MgHg3Zn2O6 (P3m1)

This crystal was built from MgCd3Zn2O6 (P3m1; itself made from ZnO by substitution) by replacing Cd by Sn, then replacing Sn by Hg.

How was it computed?
The geometry is from rVV10 (420 eV cutoff) under symmetry constraints. Values from r2SCAN+rVV10 follow a separate relaxation.

Computing times, on virtual CPUs of a shared Intel Xeon (Granite Rapids) server
Method | k-points | One run
rVV10 | 8×8×1 | 42 s on 1 CPU
r2SCAN+rVV10 | 8×8×1 | 77 s on 4 CPUs
HSE06 | 5×5×1 | 2.8 min on 2 CPUs
One run is the wall time to compute the 12-atom cell from scratch, at fixed geometry with those k-points, plus any analysis of its bands, orbitals and charges, which differs between methods.

The geometry comes from the rVV10 functional, which tends to make lattice constants too large, by up to about 3%.

Where are the atoms?
Trigonal, P3m1 (No. 156), with a = 3.402 Å, c = 17.950 Å
O 1b (1/3, 2/3, 0.7068), 1c (2/3, 1/3, 0.8505), 1b (1/3, 2/3, 0.3735), 1c (2/3, 1/3, 0.5652), 1b (1/3, 2/3, 0.0424), 1c (2/3, 1/3, 0.2311)
Mg 1c (2/3, 1/3, 0.6736)
Zn 1b (1/3, 2/3, 0.8163), 1c (2/3, 1/3, 0.3392)
Hg 1c (2/3, 1/3, 0.9767), 1b (1/3, 2/3, 0.4990), 1b (1/3, 2/3, 0.1652)

Mg has 4 O at 1.94 to 2.05 Å; Zn has 4 O at 1.94 to 2.06 Å; Hg has 4 O at 2.20 to 2.30 Å.

What is known of its stability?
At 0 K, rVV10 finds a vibration that is very soft or unstable.

What does the calculation predict?
Method | Formation energy (eV/atom) | Volume per atom (Å³) | Highest TO phonon at Γ (cm⁻¹)
rVV10 | −1.089 | 14.99 | 589
r2SCAN+rVV10 | −1.123 | 14.12 | n/a

It has no band gap in rVV10.